Relaxed structures: Sr4PbTeSe4

In Sr4PbTeSe4, every Sr atom was replaced by Ca or Ba. Each began in the structure of Sr4PbTeSe4, and the atoms and the lattice relaxed within its symmetry.

Sr4PbTeSe4 (I4/m), relaxed in r2SCAN+rVV10:
{"group": "I4/m", "cell": {"a": 9.987, "c": 6.298}, "sites": [["Pb", "2a", 0, 0, 0], ["Se", "8h", 0.1028, 0.699, 0], ["Sr", "8h", 0.1065, 0.6908, 0.5], ["Te", "2b", 0, 0, 0.5]]}

Ca4PbTeSe4 (I4/m), relaxed in PBEsol:
{"group": "I4/m", "cell": {"a": 9.486, "c": 6.046}, "sites": [["Ca", "8h", 0.1082, 0.689, 0.5], ["Pb", "2a", 0, 0, 0], ["Se", "8h", 0.106, 0.6927, 0], ["Te", "2b", 0, 0, 0.5]]}

Ca4PbTeSe4 (I4/m), relaxed in r2SCAN+rVV10:
{"group": "I4/m", "cell": {"a": 9.553, "c": 6.082}, "sites": [["Ca", "8h", 0.1081, 0.6891, 0.5], ["Pb", "2a", 0, 0, 0], ["Se", "8h", 0.1057, 0.6926, 0], ["Te", "2b", 0, 0, 0.5]]}

Ba4PbTeSe4 (I4/m), relaxed in PBEsol:
{"group": "I4/m", "cell": {"a": 10.365, "c": 6.513}, "sites": [["Ba", "8h", 0.1056, 0.6923, 0.5], ["Pb", "2a", 0, 0, 0], ["Se", "8h", 0.1005, 0.7061, 0], ["Te", "2b", 0, 0, 0.5]]}

Ba4PbTeSe4 (I4/m), relaxed in r2SCAN+rVV10:
{"group": "I4/m", "cell": {"a": 10.459, "c": 6.571}, "sites": [["Ba", "8h", 0.1054, 0.6923, 0.5], ["Pb", "2a", 0, 0, 0], ["Se", "8h", 0.1001, 0.7065, 0], ["Te", "2b", 0, 0, 0.5]]}

Ba4PbTeSe4 (I4/m), held on the lattice of Sr4PbTeSe4, relaxed in r2SCAN:
{"group": "I4/m", "cell": {"a": 10.042, "c": 6.332}, "sites": [["Ba", "8h", 0.1027, 0.6908, 0.5], ["Pb", "2a", 0, 0, 0], ["Se", "8h", 0.102, 0.708, 0], ["Te", "2b", 0, 0, 0.5]]}

Ba4PbTeSe4 (I4/m), held on the lattice of Sr4PbTeSe4, relaxed in PBEsol:
{"group": "I4/m", "cell": {"a": 9.912, "c": 6.254}, "sites": [["Ba", "8h", 0.1024, 0.6906, 0.5], ["Pb", "2a", 0, 0, 0], ["Se", "8h", 0.1029, 0.7077, 0], ["Te", "2b", 0, 0, 0.5]]}

Ba4PbTeSe4 (I4/m), held on the lattice of Sr4PbTeSe4, relaxed in r2SCAN+rVV10:
{"group": "I4/m", "cell": {"a": 9.987, "c": 6.298}, "sites": [["Ba", "8h", 0.1022, 0.6905, 0.5], ["Pb", "2a", 0, 0, 0], ["Se", "8h", 0.1024, 0.7084, 0], ["Te", "2b", 0, 0, 0.5]]}
